Relaxed structures: GeSi3

Films of GeSi3 with (11-20) faces were cut to different thicknesses. Hydrogen caps every broken bond. The in-plane lattice was held at the bulk's, and all atoms relaxed.

The (11-20) surface of GeSi3 (P3m1), 3.9 Å film, hydrogen-capped, relaxed in PBEsol (VASP):
16
Lattice="6.3802 0 0 0 6.6917 0 0 0 17.4666" pbc="T T F"
H 6.292 2.595 6.529
H 3.302 2.646 6.573
H 0.066 6.302 6.551
H 3.075 6.263 6.563
Ge 0.411 3.351 7.781
Si 2.8 3.359 7.801
Si 3.597 5.56 7.789
Si 5.947 5.572 7.77
Ge 0.411 0.005 9.686
Si 2.8 0.013 9.666
Si 3.597 2.215 9.678
Si 5.947 2.226 9.697
H 3.075 2.917 10.904
H 0.066 2.956 10.915
H 6.292 5.941 10.938
H 3.302 5.992 10.893

The (11-20) surface of GeSi3 (P3m1), 5.8 Å film, hydrogen-capped, relaxed in PBEsol (VASP):
20
Lattice="6.3802 0 0 0 6.6917 0 0 0 19.4023" pbc="T T F"
H 6.307 2.591 6.517
H 0.053 6.309 6.546
H 3.305 2.653 6.578
H 3.07 6.262 6.579
Ge 0.412 3.349 7.775
Si 2.804 3.355 7.814
Si 3.594 5.564 7.808
Si 5.947 5.574 7.768
Si 2.804 0.004 9.701
Si 3.596 2.217 9.701
Si 5.954 2.229 9.701
Ge 0.402 6.685 9.701
Ge 0.412 3.349 11.627
Si 2.804 3.355 11.589
Si 3.594 5.564 11.595
Si 5.947 5.574 11.634
H 3.305 2.653 12.824
H 3.07 6.262 12.824
H 6.307 2.591 12.885
H 0.053 6.309 12.856

The (11-20) surface of GeSi3 (P3m1), 7.7 Å film, hydrogen-capped, relaxed in PBEsol (VASP):
24
Lattice="6.3802 0 0 0 6.6917 0 0 0 21.3381" pbc="T T F"
H 6.314 2.586 6.514
H 0.046 6.31 6.537
H 3.312 2.652 6.593
H 3.062 6.262 6.589
Ge 0.412 3.351 7.771
Si 2.804 3.357 7.825
Si 3.594 5.565 7.815
Si 5.946 5.574 7.76
Si 2.809 0.002 9.715
Si 3.593 2.222 9.719
Si 5.954 2.232 9.701
Ge 0.402 6.686 9.696
Ge 0.402 3.34 11.642
Si 2.809 3.348 11.623
Si 3.593 5.568 11.619
Si 5.954 5.578 11.638
Si 2.804 0.011 13.513
Si 3.594 2.219 13.523
Ge 0.412 0.005 13.567
Si 5.946 2.228 13.578
H 3.062 2.916 14.75
H 3.312 5.998 14.745
H 0.046 2.964 14.801
H 6.314 5.932 14.824
